Relaxed structures: W4Ag

In W4Ag, every Ag atom was replaced by Cu, Ru or Rh. Each began in the structure of W4Ag, and the atoms and the lattice relaxed within its symmetry.

W4Ag (I4/mmm), relaxed in r2SCAN (our DFT code):
{"group": "I4/mmm", "cell": {"a": 3.243, "c": 15.446}, "sites": [["Ag", "2a", 0, 0, 0], ["W", "4e", 0, 0, 0.1962], ["W", "4e", 0, 0, 0.3929]]}

W4Ag (I4/mmm), relaxed in rev-vdW-DF2 (VASP):
{"group": "I4/mmm", "cell": {"a": 3.23, "c": 15.483}, "sites": [["Ag", "2a", 0, 0, 0], ["W", "4e", 0, 0, 0.1966], ["W", "4e", 0, 0, 0.3926]]}

W4Ag (I4/mmm), relaxed in BEEF-vdW (VASP):
{"group": "I4/mmm", "cell": {"a": 3.256, "c": 15.716}, "sites": [["Ag", "2a", 0, 0, 0], ["W", "4e", 0, 0, 0.1971], ["W", "4e", 0, 0, 0.3916]]}

W4Ag (I4/mmm), relaxed in r2SCAN+SOC (our DFT code):
{"group": "I4/mmm", "cell": {"a": 3.244, "c": 15.455}, "sites": [["Ag", "2a", 0, 0, 0], ["W", "4e", 0, 0, 0.1963], ["W", "4e", 0, 0, 0.3929]]}

W4Cu (I4/mmm), relaxed in PBEsol (our DFT code):
{"group": "I4/mmm", "cell": {"a": 3.199, "c": 14.581}, "sites": [["Cu", "2a", 0, 0, 0], ["W", "4e", 0, 0, 0.194], ["W", "4e", 0, 0, 0.4049]]}

W4Cu (I4/mmm), relaxed in rev-vdW-DF2 (VASP):
{"group": "I4/mmm", "cell": {"a": 3.211, "c": 14.64}, "sites": [["Cu", "2a", 0, 0, 0], ["W", "4e", 0, 0, 0.1937], ["W", "4e", 0, 0, 0.4043]]}

W4Cu (I4/mmm), relaxed in BEEF-vdW (VASP):
{"group": "I4/mmm", "cell": {"a": 3.236, "c": 14.793}, "sites": [["Cu", "2a", 0, 0, 0], ["W", "4e", 0, 0, 0.1939], ["W", "4e", 0, 0, 0.4041]]}

W4Cu (I4/mmm), relaxed in r2SCAN+SOC (our DFT code):
{"group": "I4/mmm", "cell": {"a": 3.211, "c": 14.683}, "sites": [["Cu", "2a", 0, 0, 0], ["W", "4e", 0, 0, 0.1941], ["W", "4e", 0, 0, 0.4047]]}

W4Ru (I4/mmm), unstable to distortion according to a learned potential, relaxed in PBEsol (our DFT code):
{"group": "I4/mmm", "cell": {"a": 3.135, "c": 15.599}, "sites": [["Ru", "2a", 0, 0, 0], ["W", "4e", 0, 0, 0.1993], ["W", "4e", 0, 0, 0.3992]]}

W4Ru (I4/mmm), unstable to distortion according to a learned potential, relaxed in rev-vdW-DF2 (VASP):
{"group": "I4/mmm", "cell": {"a": 3.143, "c": 15.667}, "sites": [["Ru", "2a", 0, 0, 0], ["W", "4e", 0, 0, 0.1991], ["W", "4e", 0, 0, 0.3988]]}

W4Ru (I4/mmm), unstable to distortion according to a learned potential, relaxed in BEEF-vdW (VASP):
{"group": "I4/mmm", "cell": {"a": 3.169, "c": 15.808}, "sites": [["Ru", "2a", 0, 0, 0], ["W", "4e", 0, 0, 0.1991], ["W", "4e", 0, 0, 0.3986]]}

W4Ru (I4/mmm), unstable to distortion according to a learned potential, relaxed in r2SCAN+SOC (our DFT code):
{"group": "I4/mmm", "cell": {"a": 3.146, "c": 15.724}, "sites": [["Ru", "2a", 0, 0, 0], ["W", "4e", 0, 0, 0.1988], ["W", "4e", 0, 0, 0.3985]]}

W4Rh (I4/mmm), unstable to distortion according to a learned potential, relaxed in PBEsol (our DFT code) (doubtful: two programs disagree under PBEsol):
{"group": "I4/mmm", "cell": {"a": 3.163, "c": 15.378}, "sites": [["Rh", "2a", 0, 0, 0], ["W", "4e", 0, 0, 0.1985], ["W", "4e", 0, 0, 0.3991]]}

W4Rh (I4/mmm), unstable to distortion according to a learned potential, relaxed in rev-vdW-DF2 (VASP):
{"group": "I4/mmm", "cell": {"a": 3.168, "c": 15.497}, "sites": [["Rh", "2a", 0, 0, 0], ["W", "4e", 0, 0, 0.1984], ["W", "4e", 0, 0, 0.3983]]}

W4Rh (I4/mmm), unstable to distortion according to a learned potential, relaxed in BEEF-vdW (VASP):
{"group": "I4/mmm", "cell": {"a": 3.193, "c": 15.667}, "sites": [["Rh", "2a", 0, 0, 0], ["W", "4e", 0, 0, 0.1984], ["W", "4e", 0, 0, 0.398]]}

W4Rh (I4/mmm), unstable to distortion according to a learned potential, relaxed in r2SCAN+SOC (our DFT code):
{"group": "I4/mmm", "cell": {"a": 3.175, "c": 15.506}, "sites": [["Rh", "2a", 0, 0, 0], ["W", "4e", 0, 0, 0.198], ["W", "4e", 0, 0, 0.3986]]}

W4Ru (I4/mmm), held on the lattice of W4Ag, relaxed in r2SCAN (our DFT code):
{"group": "I4/mmm", "cell": {"a": 3.243, "c": 15.445}, "sites": [["Ru", "2a", 0, 0, 0], ["W", "4e", 0, 0, 0.198], ["W", "4e", 0, 0, 0.3993]]}

W4Ru (I4/mmm), held on the lattice of W4Ag, relaxed in PBEsol (our DFT code):
{"group": "I4/mmm", "cell": {"a": 3.223, "c": 15.366}, "sites": [["Ru", "2a", 0, 0, 0], ["W", "4e", 0, 0, 0.1985], ["W", "4e", 0, 0, 0.4001]]}

W4Ru (I4/mmm), held on the lattice of W4Ag, relaxed in rev-vdW-DF2 (VASP):
{"group": "I4/mmm", "cell": {"a": 3.23, "c": 15.484}, "sites": [["Ru", "2a", 0, 0, 0], ["W", "4e", 0, 0, 0.1983], ["W", "4e", 0, 0, 0.3994]]}

W4Ru (I4/mmm), held on the lattice of W4Ag, relaxed in BEEF-vdW (VASP):
{"group": "I4/mmm", "cell": {"a": 3.256, "c": 15.72}, "sites": [["Ru", "2a", 0, 0, 0], ["W", "4e", 0, 0, 0.1983], ["W", "4e", 0, 0, 0.3988]]}

W4Ru (I4/mmm), held on the lattice of W4Ag, relaxed in r2SCAN+SOC (our DFT code):
{"group": "I4/mmm", "cell": {"a": 3.244, "c": 15.454}, "sites": [["Ru", "2a", 0, 0, 0], ["W", "4e", 0, 0, 0.198], ["W", "4e", 0, 0, 0.3993]]}
